Orthorhombic Al3NbO7 from first principles

Al3NbO7 was built from La3NbO7 (Pnma) by replacing La by Al.

The geometry is from PBEsol (our DFT code, 420 eV cutoff) under symmetry constraints. Single-point runs followed with the hybrid HSE06 (VASP). Values from the machine-learned potential MACE-MPA-0 follow a separate relaxation.

Computing times, on virtual CPUs of a shared AMD EPYC server
Method | k-points | One run
PBEsol (our DFT code) | 3×2×3 | 65 s on 1 CPU
mBEEF (VASP) | 3×2×3 | not given
r2SCAN (our DFT code) | 3×2×3 | 31 s on 2 CPUs
HSE06 (VASP) | 2×1×2 | not given
DD-r2SCANH (VASP) | 2×1×2 | not given
MACE-MPA-0 | n/a | 1.3 s on 1 CPU
One run is the wall time to compute the 44-atom cell from scratch, at fixed geometry with those k-points, plus any analysis of its bands, orbitals and charges, which differs between methods. One run of DD-r2SCANH (VASP) leaves out the run for its permittivity.

An atom moved by 2.3 Å as the cell relaxed, so its bonds may not be those that it was built with.

{"space_group": "Pnma (No. 62)", "abc_angstrom": [7.378, 9.768, 7.667], "angles": [90, 90, 90], "sites": [["O", "8d", 0.2431, 0.6127, 0.2769], ["O", "8d", 0.4645, 0.0946, 0.1019], ["O", "8d", 0.3369, 0.1266, 0.4575], ["O", "4c", 0.169, 0.25, 0.1674], ["Nb", "4c", 0.4318, 0.25, 0.2669], ["Al", "8d", 0.1742, 0.507, 0.4386], ["Al", "4c", 0.1926, 0.75, 0.1438]]}

Nb has 6 O at 1.82 to 2.08 Å; Al has 4 O at 1.69 to 1.88 Å.

At 0 K, PBEsol finds it unstable against strain.

Property | Method and value
Band gap (eV) | PBEsol gives 2.69, HSE06 gives 4.17
Formation energy (eV/atom) | PBEsol gives −2.686, MACE-MPA-0 gives −2.795
Volume per atom (Å³) | PBEsol gives 12.56, MACE-MPA-0 gives 13.62
Harmonic-mean hole mass (m_e) | PBEsol gives 3.38
Long-wavelength refractive index | PBEsol gives 1.94
Highest TO phonon at Γ (cm⁻¹) | PBEsol gives 1024, MACE-MPA-0 gives 1018

In PBEsol the gap is direct; the valence edge is mainly O p; the conduction edge is mainly Nb d. The hybrid DD-r2SCANH in the program VASP disagrees on the band gap, giving 5.36 eV.